Relaxed structures from a DFT study of B on N's site in Si2CN4 (Aea2)

They can include metastable forms and reference structures, such as a clean host or a free molecule. Learned potentials proposed many of the starting structures, and made any amorphous part.

A periodic cell (BC12N47Si24, charge -2), relaxed in r2SCAN:
84
Lattice="10.9346 0 0 5.4673 -6.963 -7.2743 5.4673 6.963 -7.2743" pbc="T T T"
C 16.391 0.069 -14.315
C 10.441 -0.37 -13.856
N 13.828 -1.148 -11.842
C 13.694 0.05 -11.848
C 19.121 0.062 -11.751
N 13.593 1.249 -11.754
N 18.848 1.246 -11.729
N 19.281 -1.125 -11.611
Si 7.736 -4.032 -9.775
Si 13.176 -4.141 -9.701
Si 10.452 -2.768 -9.723
Si 15.941 -2.812 -9.673
Si 11.457 2.854 -9.734
Si 16.964 2.875 -9.704
Si 14.195 4.139 -9.669
Si 8.762 4.227 -9.723
N 10.916 1.262 -9.56
C 10.904 0.056 -9.527
N 16.237 -1.154 -9.39
N 10.881 -1.147 -9.423
C 16.432 0.035 -9.448
N 16.611 1.232 -9.442
N 17.164 -3.781 -8.958
N 14.413 -3.207 -8.952
N 8.945 -3.104 -8.95
N 12.986 3.107 -8.965
N 7.551 3.246 -8.966
N 10.281 3.871 -8.965
N 11.67 -3.736 -8.947
N 15.728 3.803 -8.933
Si 6.024 -4.361 -7.273
Si 11.481 -4.082 -7.271
Si 14.278 -2.886 -7.268
Si 8.744 -2.785 -7.276
N 12.932 0.917 -7.268
Si 13.051 2.616 -7.298
Si 7.727 2.874 -7.292
Si 10.437 4.205 -7.281
Si 15.742 3.935 -7.212
C 13.455 -0.163 -7.134
C 8.255 0.046 -7.069
N 8.19 1.252 -7.08
N 11.006 -5.691 -7.023
N 13.944 -1.252 -6.961
N 8.321 -1.157 -7
N 10.829 5.83 -6.999
B 5.533 -6.152 -6.902
N 7.572 -3.798 -6.537
N 13.009 -3.801 -6.52
N 15.785 -3.211 -6.544
N 10.288 -3.075 -6.521
N 6.22 3.164 -6.539
N 11.62 3.217 -6.537
N 14.387 3.179 -6.47
N 8.919 3.864 -6.529
N 15.366 5.377 -6.418
Si 14.388 4.348 -5.067
Si 7.707 -4.115 -4.862
Si 4.977 -2.804 -4.897
Si 13.152 -4.112 -4.83
Si 10.412 -2.714 -4.837
Si 6.056 2.85 -4.848
Si 11.561 2.943 -4.835
Si 8.776 4.201 -4.841
N 5.326 -1.165 -4.647
N 10.737 -1.074 -4.587
C 5.529 0.023 -4.642
C 10.963 0.115 -4.591
N 5.739 1.208 -4.576
N 11.183 1.298 -4.545
N 6.2 -3.72 -4.11
N 11.643 -3.667 -4.092
N 3.46 -3.136 -4.117
N 8.906 -3.116 -4.09
N 7.584 3.193 -4.104
N 13.059 3.353 -4.145
N 4.853 3.816 -4.102
N 10.297 3.872 -4.098
C 2.813 0.093 -2.275
N 2.724 1.291 -2.314
N 2.925 -1.112 -2.2
C 8.167 -0.017 -2.159
N 7.99 1.175 -2.191
N 8.282 -1.217 -2.112

A periodic cell (BC12N47Si24, charge -2), relaxed in r2SCAN:
84
Lattice="10.9346 0 0 5.4673 -6.963 -7.2743 5.4673 6.963 -7.2743" pbc="T T T"
C 16.379 0.015 -14.351
C 10.893 -0.213 -14.091
N 19.439 -1.185 -11.9
N 13.895 -1.127 -11.866
C 19.142 -0.018 -11.918
C 13.667 0.058 -11.87
N 18.732 1.116 -11.787
N 13.496 1.247 -11.773
Si 7.651 -4.134 -9.71
Si 13.153 -4.121 -9.71
Si 10.404 -2.836 -9.727
Si 15.887 -2.824 -9.696
Si 11.446 2.845 -9.727
Si 16.901 2.829 -9.707
Si 8.691 4.128 -9.713
Si 14.2 4.162 -9.689
C 10.919 0.008 -9.554
N 10.763 -1.189 -9.535
N 16.242 -1.184 -9.476
C 16.376 0.011 -9.494
N 11.075 1.204 -9.503
N 16.501 1.209 -9.452
N 11.638 -3.759 -8.951
N 17.106 -3.754 -8.952
N 8.9 -3.193 -8.959
N 14.359 -3.157 -8.956
N 7.492 3.149 -8.957
N 12.956 3.193 -8.96
N 10.213 3.785 -8.956
N 15.697 3.774 -8.943
Si 11.471 -4.128 -7.28
Si 8.715 -2.838 -7.284
Si 14.197 -2.801 -7.274
Si 7.668 2.781 -7.281
Si 13.112 2.821 -7.288
Si 10.369 4.156 -7.286
Si 5.89 -4.227 -7.236
Si 15.934 4.087 -7.232
N 11.047 -5.751 -7.052
N 8.367 -1.196 -7.055
N 13.589 -1.22 -7.095
C 8.301 0.004 -7.092
C 13.527 -0.018 -7.092
N 8.266 1.21 -7.074
N 13.43 1.183 -7.034
N 10.769 5.781 -7.05
B 5.186 -5.846 -6.811
N 5.632 5.493 -6.733
N 15.741 -2.916 -6.555
N 6.122 2.902 -6.551
N 7.497 -3.76 -6.538
N 12.99 -3.815 -6.527
N 10.25 -3.162 -6.532
N 11.595 3.199 -6.537
N 14.354 3.725 -6.544
N 8.849 3.82 -6.538
Si 13.11 -4.201 -4.855
Si 7.631 -4.11 -4.875
Si 4.888 -2.781 -4.86
Si 10.382 -2.799 -4.852
Si 11.461 2.857 -4.854
Si 14.24 4.133 -4.887
Si 8.72 4.202 -4.863
Si 6.029 2.76 -4.849
N 10.741 -1.161 -4.617
C 10.931 0.029 -4.629
N 11.121 1.219 -4.593
C 5.451 -0.011 -4.453
N 5.084 -1.156 -4.395
N 5.817 1.136 -4.424
N 11.604 -3.755 -4.106
N 6.147 -3.689 -4.099
N 3.4 -3.251 -4.101
N 8.867 -3.14 -4.105
N 7.516 3.236 -4.105
N 12.974 3.225 -4.116
N 4.778 3.687 -4.104
N 10.233 3.807 -4.112
N 2.605 1.191 -2.272
N 2.817 -1.213 -2.195
C 2.696 -0.011 -2.245
C 8.216 0.021 -2.187
N 8.026 1.209 -2.232
N 8.358 -1.176 -2.13

A periodic cell (BC24N95Si48, charge -1, atomic moments summing to 0.5 μB), relaxed in r2SCAN:
168
Lattice="0 -13.9259 0 0 0 -14.5487 10.9346 -6.963 -7.2743" pbc="T T T"
B 10.923 -19.821 -21.562
C 10.868 -7.242 -21.379
N 10.25 -16.984 -21.084
N 10.846 -8.462 -21.146
Si 7.658 -18.159 -19.388
Si 10.378 -16.764 -19.395
Si 8.762 -9.86 -19.419
N 8.383 -8.232 -19.175
C 8.188 -7.045 -19.162
N 7.95 -5.864 -19.066
N 10.659 -15.145 -18.995
N 8.877 -17.19 -18.646
N 7.515 -10.784 -18.644
N 10.25 -10.266 -18.639
Si 8.724 -16.79 -16.983
Si 7.683 -11.139 -16.973
Si 4.964 -9.785 -16.977
Si 10.416 -9.827 -16.989
Si 5.98 -4.149 -16.962
N 10.772 -8.187 -16.779
N 8.337 -15.162 -16.734
C 8.194 -13.965 -16.745
N 8.049 -12.768 -16.697
N 5.372 -8.165 -16.718
C 5.472 -6.964 -16.73
N 5.572 -5.763 -16.679
N 7.502 -17.74 -16.218
N 10.238 -17.143 -16.229
N 6.172 -10.764 -16.222
N 8.905 -10.174 -16.221
N 3.453 -10.124 -16.232
N 4.784 -3.15 -16.216
Si 10.392 -16.757 -14.562
Si 0.503 -11.104 -14.551
Si 3.278 -9.772 -14.556
Si 8.75 -9.793 -14.552
Si 2.244 -4.168 -14.552
Si 7.657 -18.081 -14.542
Si 4.93 -16.729 -14.536
Si 6.015 -11.104 -14.543
C 2.875 -6.94 -14.361
N 2.836 -5.737 -14.366
N 5.324 -15.113 -14.257
N 10.755 -15.122 -14.321
C 5.483 -13.919 -14.293
N 5.652 -12.727 -14.267
N 8.384 -8.163 -14.305
N 2.939 -8.14 -14.3
C 8.204 -6.971 -14.312
N 8.024 -5.78 -14.259
N 6.145 -17.709 -13.796
N 8.882 -17.114 -13.804
N 2.052 -10.698 -13.808
N 7.53 -10.747 -13.791
N 4.795 -10.137 -13.803
N 10.26 -10.143 -13.788
N 0.7 -4.033 -13.808
N 3.406 -3.132 -13.789
Si 2.196 -11.101 -12.153
Si 8.723 -16.749 -12.128
Si 7.678 -11.101 -12.112
Si 4.932 -9.779 -12.126
Si 10.409 -9.772 -12.11
Si 0.577 -4.231 -12.105
Si 5.99 -4.139 -12.12
Si 3.264 -2.784 -12.109
N 8.325 -15.123 -11.895
C 2.759 -13.9 -11.872
C 8.189 -13.925 -11.894
N 2.641 -12.702 -11.862
N 5.318 -8.155 -11.858
N 10.77 -8.143 -11.861
C 5.463 -6.959 -11.885
N 5.603 -5.762 -11.856
N 2.918 -15.094 -11.796
N 8.047 -12.729 -11.838
C 0.021 -7.015 -11.751
N 0.327 -5.85 -11.695
N 7.512 -17.723 -11.375
N 10.24 -17.088 -11.381
N 0.693 -10.742 -11.38
N 6.156 -10.741 -11.379
N 3.417 -10.129 -11.38
N 8.898 -10.14 -11.358
N 2.068 -3.773 -11.359
N 4.786 -3.161 -11.369
Si 7.667 -18.107 -9.701
Si 4.95 -16.743 -9.692
Si 10.38 -16.728 -9.698
Si 0.536 -11.13 -9.716
Si 5.992 -11.108 -9.709
Si 3.259 -9.783 -9.706
Si 8.748 -9.809 -9.667
Si 2.226 -4.14 -9.687
N 10.58 -15.07 -9.459
C 5.461 -13.925 -9.466
C 10.901 -13.909 -9.475
N 5.591 -12.727 -9.458
N 7.97 -5.821 -9.483
C 0.013 -0.031 -9.51
N 5.33 -15.122 -9.413
N 0.189 -12.765 -9.447
N 2.886 -8.156 -9.422
N 8.376 -8.193 -9.373
C 2.753 -6.958 -9.449
C 8.193 -7.003 -9.445
N 2.625 -5.76 -9.41
N 2.044 -10.754 -8.951
N 7.507 -10.781 -8.953
N 4.776 -10.142 -8.954
N 6.157 -17.723 -8.945
N 8.888 -17.166 -8.944
N 10.252 -10.2 -8.926
N 0.71 -3.793 -8.933
N 3.436 -3.165 -8.938
Si 8.713 -16.796 -7.269
Si 7.64 -11.181 -7.284
Si 2.196 -11.102 -7.273
Si 4.937 -9.796 -7.277
Si 5.996 -4.171 -7.272
Si 0.55 -4.146 -7.259
Si 3.283 -2.813 -7.263
Si 10.428 -9.939 -7.218
C 8.056 -14.019 -7.079
N 7.928 -12.822 -7.055
N 8.154 -15.218 -7.047
N 2.912 -15.113 -6.994
C 2.74 -13.92 -7.028
N 2.569 -12.727 -7
N 5.325 -8.179 -6.995
C 0.002 -6.967 -7.046
C 5.444 -6.98 -7.041
N 0.183 -5.775 -6.988
N 5.551 -5.781 -7.026
N 7.523 -17.812 -6.52
N 6.139 -10.779 -6.528
N 0.681 -10.742 -6.525
N 8.889 -10.303 -6.519
N 3.418 -10.136 -6.529
N 2.063 -3.779 -6.512
N 4.798 -3.177 -6.516
Si 3.274 -9.773 -4.853
Si 4.953 -16.75 -4.84
Si 0.532 -11.09 -4.843
Si 6 -11.118 -4.847
Si 2.216 -4.128 -4.834
N 5.338 -15.13 -4.569
C 0.002 -13.911 -4.606
C 5.472 -13.933 -4.599
N 0.168 -12.718 -4.579
N 5.604 -12.736 -4.566
N 2.922 -8.14 -4.593
C 2.758 -6.946 -4.61
N 2.595 -5.752 -4.569
N 6.149 -17.739 -4.093
N 2.051 -10.726 -4.109
N 4.79 -10.138 -4.106
N 0.701 -3.767 -4.092
N 3.43 -3.153 -4.093
Si 2.197 -11.055 -2.421
Si 0.561 -4.14 -2.416
Si 3.269 -2.774 -2.416
N 2.906 -15.075 -2.164
C 2.723 -13.882 -2.192
N 2.559 -12.689 -2.178
N 0.275 -5.779 -2.163
N 0.727 -10.607 -1.679
N 2.063 -3.748 -1.666

A periodic cell (BC12N47Si24, charge -1, atomic moments summing to 0.5 μB), relaxed in r2SCAN:
84
Lattice="10.9346 0 0 5.4673 -6.963 -7.2743 5.4673 6.963 -7.2743" pbc="T T T"
C 16.428 -0.013 -14.303
C 11.066 -0.096 -13.994
N 19.259 -1.199 -11.857
C 19.136 0.001 -11.878
N 13.879 -1.206 -11.836
N 19.001 1.198 -11.829
C 13.795 -0.007 -11.738
N 13.717 1.191 -11.591
Si 14.156 4.084 -9.77
Si 13.14 -4.182 -9.715
Si 7.697 -4.105 -9.677
Si 15.879 -2.854 -9.7
Si 10.44 -2.798 -9.722
Si 11.435 2.835 -9.707
Si 16.916 2.805 -9.704
Si 8.715 4.182 -9.702
N 10.927 -1.195 -9.503
N 16.216 -1.208 -9.484
C 10.963 0.011 -9.497
C 16.415 -0.018 -9.466
N 11.003 1.215 -9.424
N 16.624 1.168 -9.387
N 11.625 -3.813 -8.965
N 14.359 -3.213 -8.962
N 8.915 -3.092 -8.971
N 7.491 3.218 -8.957
N 15.669 3.748 -8.973
N 17.108 -3.781 -8.94
N 12.95 3.149 -8.949
N 10.225 3.809 -8.943
Si 11.483 -4.154 -7.281
Si 14.202 -2.833 -7.288
Si 8.819 -2.705 -7.289
Si 13.116 2.796 -7.282
Si 7.642 2.878 -7.28
Si 10.405 4.14 -7.266
Si 15.818 4.157 -7.306
Si 6.061 -4.11 -7.218
N 13.724 -1.221 -7.073
N 8.678 -1.031 -7.123
C 13.632 -0.02 -7.067
C 8.307 0.11 -7.067
N 16.11 5.794 -7.107
N 11.086 -5.778 -7.006
N 13.533 1.181 -7.003
N 7.951 1.256 -6.956
N 10.842 5.75 -6.988
N 13.005 -3.826 -6.532
N 7.566 -3.554 -6.546
N 10.302 -3.161 -6.537
N 15.72 -3.096 -6.535
N 11.599 3.131 -6.521
N 6.133 3.239 -6.538
N 8.88 3.818 -6.526
N 14.322 3.774 -6.531
B 6.063 -5.788 -6.318
Si 7.539 -4.32 -4.968
Si 5.99 2.846 -4.874
Si 14.19 4.145 -4.857
Si 13.132 -4.148 -4.845
Si 10.344 -2.873 -4.838
Si 4.92 -2.791 -4.846
Si 11.48 2.768 -4.839
Si 8.743 4.136 -4.841
N 5.245 -1.153 -4.562
C 10.946 -0.056 -4.583
C 5.424 0.035 -4.628
N 11.174 1.131 -4.577
N 5.589 1.229 -4.633
N 10.723 -1.238 -4.528
N 11.603 -3.824 -4.11
N 6.133 -3.733 -4.077
N 8.829 -3.242 -4.149
N 3.391 -3.144 -4.104
N 7.509 3.17 -4.114
N 12.991 3.167 -4.094
N 10.248 3.724 -4.099
N 4.782 3.811 -4.118
N 2.887 -1.152 -2.158
N 8.286 -1.245 -2.223
C 2.777 0.049 -2.164
C 8.167 -0.048 -2.238
N 8.038 1.155 -2.198
N 2.683 1.251 -2.114

A periodic cell (BC12N47Si24, charge +2), relaxed in HSE06:
84
Lattice="10.9346 0 0 5.4673 -6.963 -7.2743 5.4673 6.963 -7.2743" pbc="T T T"
C 16.454 -0.043 -14.285
N 13.142 1.172 -13.009
C 13.507 0.05 -12.514
N 13.812 -1.006 -12.1
N 19.195 -1.275 -11.756
C 19.106 -0.073 -11.804
N 19.022 1.127 -11.804
Si 13.145 -4.184 -9.692
Si 10.44 -2.87 -9.693
Si 15.797 -2.723 -9.675
Si 11.445 2.764 -9.689
Si 16.939 2.851 -9.659
Si 14.135 4.066 -9.694
Si 8.758 4.18 -9.671
Si 7.621 -4.118 -9.557
N 10.892 -1.254 -9.501
C 10.961 -0.057 -9.498
N 11.042 1.142 -9.467
N 15.971 -1.064 -9.446
C 16.334 0.078 -9.404
N 16.68 1.223 -9.315
N 11.623 -3.87 -8.932
N 17.067 -3.6 -8.927
N 8.921 -3.204 -8.918
N 14.33 -3.21 -8.917
N 12.945 3.105 -8.901
N 7.483 3.343 -8.906
N 10.253 3.779 -8.926
N 15.668 3.789 -8.922
Si 6.057 -3.938 -7.252
Si 8.831 -2.621 -7.29
N 8.771 -0.943 -7.266
Si 7.668 2.92 -7.252
Si 15.785 4.068 -7.251
Si 11.447 -4.199 -7.246
Si 14.138 -2.871 -7.241
Si 13.109 2.74 -7.222
Si 10.459 4.124 -7.238
B 6.86 -5.826 -7.141
C 8.375 0.177 -7.129
N 16.237 5.856 -7.113
C 5.947 6.813 -7.131
N 10.994 -5.807 -6.958
N 13.731 -1.255 -6.954
C 13.642 -0.06 -6.979
N 8.006 1.306 -6.962
N 10.955 5.72 -7.01
N 13.559 1.14 -6.95
N 12.966 -3.881 -6.488
N 7.459 -3.258 -6.478
N 10.259 -3.184 -6.502
N 15.643 -3.244 -6.47
N 11.6 3.088 -6.45
N 6.154 3.287 -6.491
N 14.305 3.772 -6.47
N 8.896 3.886 -6.516
Si 7.627 -4.044 -4.982
Si 13.148 -4.206 -4.807
Si 10.401 -2.885 -4.818
Si 4.922 -2.817 -4.818
Si 11.42 2.745 -4.764
Si 6.008 2.823 -4.834
Si 14.149 4.067 -4.762
Si 8.743 4.19 -4.845
N 5.292 -1.188 -4.573
C 5.512 -0.007 -4.625
N 5.736 1.172 -4.628
N 10.623 -1.235 -4.491
C 10.802 -0.047 -4.506
N 10.964 1.145 -4.454
N 6.161 -3.826 -4.103
N 11.638 -3.81 -4.063
N 8.917 -3.426 -4.056
N 3.405 -3.161 -4.057
N 7.503 3.285 -4.076
N 4.756 3.724 -4.08
N 10.243 3.854 -4.081
N 12.982 2.995 -3.998
N 8.251 -1.263 -2.292
C 8.164 -0.062 -2.301
N 8.08 1.137 -2.279
N 2.962 -1.031 -2.094
C 2.612 0.036 -1.746
N 2.19 1.164 -1.319

A periodic cell (BC12N47Si24, charge +1, net moment 1 μB), relaxed in HSE06:
84
Lattice="10.9346 0 0 5.4673 -6.963 -7.2743 5.4673 6.963 -7.2743" pbc="T T T"
C 16.422 -0.014 -14.312
C 11.227 -0.203 -13.996
N 12.965 1.145 -12.61
C 13.456 0.034 -12.226
N 19.268 -1.224 -11.88
N 13.848 -1.032 -11.938
C 19.131 -0.033 -11.878
N 19.001 1.159 -11.829
Si 13.132 -4.175 -9.704
Si 7.677 -4.14 -9.662
Si 10.423 -2.833 -9.712
Si 15.862 -2.833 -9.656
Si 11.433 2.813 -9.707
Si 16.937 2.799 -9.685
Si 14.164 4.081 -9.691
Si 8.722 4.162 -9.696
C 10.969 -0.024 -9.553
N 11.062 1.173 -9.57
N 10.899 -1.221 -9.515
N 16.187 -1.196 -9.392
C 16.398 -0.015 -9.423
N 16.599 1.167 -9.409
N 8.897 -3.127 -8.956
N 11.614 -3.835 -8.95
N 17.081 -3.81 -8.92
N 14.345 -3.225 -8.938
N 12.945 3.128 -8.932
N 7.493 3.225 -8.93
N 15.684 3.747 -8.94
N 10.223 3.762 -8.932
Si 11.447 -4.175 -7.266
Si 14.162 -2.863 -7.268
Si 8.817 -2.652 -7.306
Si 13.087 2.751 -7.256
Si 7.669 2.899 -7.258
Si 15.804 4.054 -7.272
Si 10.42 4.153 -7.267
Si 6.065 -4.07 -7.214
N 8.708 -0.982 -7.174
C 8.37 0.158 -7.069
N 10.991 -5.779 -6.972
N 13.734 -1.249 -7.018
C 13.605 -0.059 -7.032
N 13.474 1.134 -6.998
N 16.176 5.745 -6.999
N 10.912 5.75 -7.043
N 8.063 1.307 -6.917
N 12.971 -3.86 -6.52
N 7.5 -3.387 -6.504
N 10.268 -3.162 -6.517
N 15.673 -3.199 -6.517
N 11.578 3.124 -6.501
N 6.149 3.227 -6.509
N 14.311 3.729 -6.514
N 8.872 3.907 -6.515
B 6.396 -5.88 -6.405
Si 7.613 -3.999 -4.927
Si 4.888 -2.782 -4.855
Si 13.14 -4.187 -4.837
Si 10.412 -2.855 -4.832
Si 6.001 2.832 -4.842
Si 11.437 2.781 -4.817
Si 14.164 4.108 -4.834
Si 8.751 4.173 -4.833
N 5.214 -1.143 -4.645
C 5.469 0.026 -4.636
N 5.728 1.196 -4.582
N 10.662 -1.212 -4.511
C 10.859 -0.027 -4.547
N 11.04 1.161 -4.526
N 11.63 -3.811 -4.086
N 6.15 -3.702 -4.092
N 8.923 -3.364 -4.065
N 3.402 -3.187 -4.09
N 12.955 3.144 -4.072
N 7.498 3.278 -4.086
N 4.755 3.756 -4.104
N 10.242 3.815 -4.078
N 8.307 -1.245 -2.256
C 8.178 -0.049 -2.282
N 8.05 1.144 -2.274
N 2.926 -1.164 -2.17
C 2.77 0.024 -2.158
N 2.618 1.213 -2.08

A periodic cell (BC12N47Si24, net moment 2 μB), relaxed in HSE06:
84
Lattice="10.9346 0 0 5.4673 -6.963 -7.2743 5.4673 6.963 -7.2743" pbc="T T T"
C 16.403 0.006 -14.332
C 10.89 -0.235 -14.218
N 19.308 -1.232 -11.966
N 13.53 1.247 -11.969
C 19.137 -0.046 -11.917
C 13.671 0.058 -11.922
N 13.811 -1.131 -11.829
N 18.962 1.138 -11.819
Si 13.155 -4.16 -9.704
Si 7.67 -4.108 -9.68
Si 10.434 -2.824 -9.728
Si 15.85 -2.778 -9.7
Si 11.44 2.825 -9.726
Si 16.962 2.808 -9.703
Si 14.19 4.13 -9.681
Si 8.729 4.18 -9.708
N 10.833 -1.193 -9.531
C 10.939 0.001 -9.539
N 11.044 1.196 -9.503
N 16.08 -1.13 -9.44
C 16.397 0.022 -9.443
N 16.709 1.176 -9.387
N 11.641 -3.789 -8.953
N 8.928 -3.163 -8.959
N 12.95 3.164 -8.959
N 10.236 3.796 -8.953
N 17.122 -3.643 -8.945
N 14.368 -3.216 -8.936
N 7.506 3.248 -8.936
N 15.691 3.691 -8.947
Si 11.473 -4.155 -7.276
Si 6.013 -3.993 -7.262
Si 8.793 -2.755 -7.291
Si 14.168 -2.834 -7.27
Si 7.712 2.846 -7.278
Si 13.071 2.761 -7.29
Si 15.841 3.93 -7.265
Si 10.401 4.167 -7.278
N 8.499 -1.11 -7.091
C 13.516 -0.065 -7.078
C 8.358 0.077 -7.094
N 13.378 1.123 -7.076
N 8.245 1.268 -7.05
N 11.013 -5.762 -7.032
N 13.626 -1.256 -7.031
N 10.857 5.773 -7.031
B 5.592 -5.819 -6.947
N 5.281 5.547 -6.934
N 13.004 -3.871 -6.524
N 7.53 -3.617 -6.516
N 10.286 -3.153 -6.52
N 15.708 -3.022 -6.528
N 6.169 3.039 -6.527
N 11.586 3.167 -6.516
N 14.338 3.63 -6.514
N 8.87 3.881 -6.525
Si 7.678 -4.076 -4.87
Si 14.2 4.087 -4.861
Si 13.143 -4.196 -4.841
Si 4.911 -2.783 -4.839
Si 10.426 -2.805 -4.839
Si 6.035 2.783 -4.832
Si 11.441 2.824 -4.832
Si 8.728 4.21 -4.843
N 10.834 -1.185 -4.561
C 10.932 0.01 -4.583
N 11.029 1.206 -4.551
N 5.235 -1.171 -4.471
C 5.478 -0.002 -4.509
N 5.723 1.169 -4.477
N 11.626 -3.806 -4.104
N 6.153 -3.75 -4.121
N 3.414 -3.208 -4.097
N 8.902 -3.143 -4.089
N 7.53 3.215 -4.096
N 12.969 3.162 -4.091
N 4.788 3.742 -4.121
N 10.244 3.831 -4.103
N 2.918 -1.142 -2.219
C 2.711 0.038 -2.181
C 8.224 -0.02 -2.178
N 8.056 1.166 -2.22
N 8.39 -1.206 -2.089
N 2.5 1.217 -2.093

A periodic cell (BC12N47Si24, charge -1, net moment 1 μB), relaxed in HSE06:
84
Lattice="10.9346 0 0 5.4673 -6.963 -7.2743 5.4673 6.963 -7.2743" pbc="T T T"
C 16.398 0.008 -14.337
C 10.868 -0.226 -14.104
N 19.303 -1.231 -11.944
C 19.133 -0.046 -11.91
C 13.685 0.062 -11.907
N 13.577 1.255 -11.91
N 13.822 -1.13 -11.839
N 18.921 1.133 -11.806
Si 13.154 -4.16 -9.714
Si 7.669 -4.096 -9.692
Si 10.437 -2.829 -9.726
Si 15.864 -2.784 -9.693
Si 11.444 2.833 -9.726
Si 16.951 2.822 -9.693
Si 14.201 4.132 -9.686
Si 8.731 4.183 -9.719
C 10.94 0.004 -9.556
N 10.829 -1.191 -9.541
N 16.058 -1.123 -9.45
C 16.386 0.027 -9.453
N 11.049 1.198 -9.517
N 16.71 1.179 -9.402
N 8.929 -3.158 -8.961
N 12.958 3.163 -8.964
N 10.234 3.799 -8.952
N 11.65 -3.783 -8.946
N 17.136 -3.638 -8.942
N 14.37 -3.223 -8.947
N 7.512 3.246 -8.948
N 15.695 3.715 -8.941
Si 5.995 -4.08 -7.255
Si 11.473 -4.148 -7.272
Si 8.785 -2.763 -7.291
Si 14.183 -2.844 -7.279
Si 7.7 2.844 -7.287
Si 13.079 2.758 -7.294
Si 10.401 4.161 -7.277
Si 15.864 4.012 -7.243
N 13.607 -1.269 -7.062
N 8.491 -1.113 -7.086
C 13.502 -0.077 -7.097
C 8.363 0.075 -7.102
N 13.366 1.111 -7.086
N 8.264 1.268 -7.072
N 11.016 -5.76 -7.04
N 10.845 5.775 -7.037
B 5.572 -5.844 -6.884
N 5.258 5.522 -6.695
N 13.006 -3.869 -6.526
N 7.534 -3.638 -6.531
N 10.287 -3.145 -6.519
N 15.716 -3.014 -6.538
N 6.165 3.009 -6.54
N 11.588 3.162 -6.522
N 14.339 3.617 -6.529
N 8.869 3.872 -6.531
Si 7.672 -4.089 -4.887
Si 4.92 -2.794 -4.851
Si 14.217 4.097 -4.889
Si 13.14 -4.2 -4.842
Si 10.421 -2.802 -4.835
Si 6.029 2.786 -4.846
Si 11.449 2.839 -4.834
Si 8.729 4.211 -4.849
N 10.82 -1.175 -4.571
C 10.935 0.019 -4.589
N 11.049 1.213 -4.561
N 5.208 -1.169 -4.485
C 5.477 -0.004 -4.523
N 5.746 1.161 -4.493
N 11.627 -3.795 -4.098
N 6.17 -3.729 -4.108
N 3.416 -3.213 -4.106
N 8.895 -3.139 -4.098
N 7.529 3.215 -4.107
N 12.976 3.179 -4.104
N 4.777 3.718 -4.105
N 10.245 3.836 -4.102
N 2.919 -1.14 -2.228
C 2.724 0.044 -2.203
C 8.216 -0.019 -2.18
N 8.023 1.162 -2.233
N 8.383 -1.205 -2.097
N 2.546 1.228 -2.145

A periodic cell (BC12N47Si24, charge -2), relaxed in HSE06:
84
Lattice="10.9346 0 0 5.4673 -6.963 -7.2743 5.4673 6.963 -7.2743" pbc="T T T"
C 16.419 -0.011 -14.316
C 11.28 -0.053 -13.94
C 19.151 0.014 -11.891
N 18.951 1.195 -11.873
N 13.889 -1.206 -11.793
N 19.326 -1.172 -11.841
C 13.741 -0.035 -11.546
N 13.588 1.129 -11.294
Si 14.14 4.045 -9.8
Si 13.131 -4.197 -9.719
Si 7.685 -4.099 -9.693
Si 15.87 -2.856 -9.698
Si 10.425 -2.809 -9.727
Si 11.423 2.814 -9.708
Si 16.895 2.826 -9.698
Si 8.707 4.184 -9.704
N 10.918 -1.198 -9.546
N 16.189 -1.195 -9.476
C 10.943 0.002 -9.493
C 16.4 -0.012 -9.472
N 10.97 1.197 -9.381
N 16.626 1.166 -9.417
N 11.617 -3.813 -8.967
N 17.097 -3.791 -8.956
N 14.348 -3.229 -8.963
N 8.902 -3.098 -8.973
N 7.473 3.236 -8.955
N 15.652 3.771 -8.97
N 12.927 3.16 -8.938
N 10.21 3.794 -8.941
Si 11.452 -4.147 -7.285
Si 14.187 -2.835 -7.292
Si 8.78 -2.678 -7.291
Si 13.128 2.817 -7.277
Si 7.632 2.904 -7.275
Si 10.399 4.141 -7.268
Si 15.851 4.26 -7.305
Si 6.081 -4.137 -7.22
N 8.743 -0.973 -7.219
N 13.733 -1.202 -7.11
C 13.632 -0.008 -7.08
C 8.343 0.147 -7.108
N 5.33 5.838 -7.057
N 11.06 -5.78 -7.018
N 13.529 1.187 -7.002
N 7.971 1.28 -6.959
N 10.862 5.755 -7.017
N 12.969 -3.803 -6.535
N 7.503 -3.41 -6.506
N 10.266 -3.166 -6.546
N 15.69 -3.134 -6.549
N 11.597 3.137 -6.521
N 6.12 3.242 -6.538
N 8.875 3.84 -6.518
N 14.33 3.81 -6.543
B 6.341 -5.773 -6.299
Si 7.452 -4.484 -5.033
Si 13.113 -4.135 -4.851
Si 4.922 -2.83 -4.865
Si 5.982 2.824 -4.885
Si 14.196 4.157 -4.869
Si 10.304 -2.895 -4.843
Si 11.469 2.766 -4.842
Si 8.731 4.147 -4.828
N 5.615 1.19 -4.654
N 5.24 -1.176 -4.594
N 10.669 -1.233 -4.57
C 10.909 -0.06 -4.601
C 5.433 0.003 -4.648
N 11.154 1.121 -4.587
N 8.819 -3.339 -4.161
N 6.11 -3.768 -4.074
N 11.595 -3.8 -4.106
N 3.383 -3.152 -4.105
N 7.498 3.157 -4.117
N 12.973 3.201 -4.108
N 10.238 3.716 -4.095
N 4.766 3.766 -4.114
N 8.287 -1.253 -2.301
C 8.158 -0.066 -2.27
N 2.894 -1.144 -2.161
C 2.775 0.05 -2.208
N 8.016 1.131 -2.201
N 2.692 1.244 -2.237
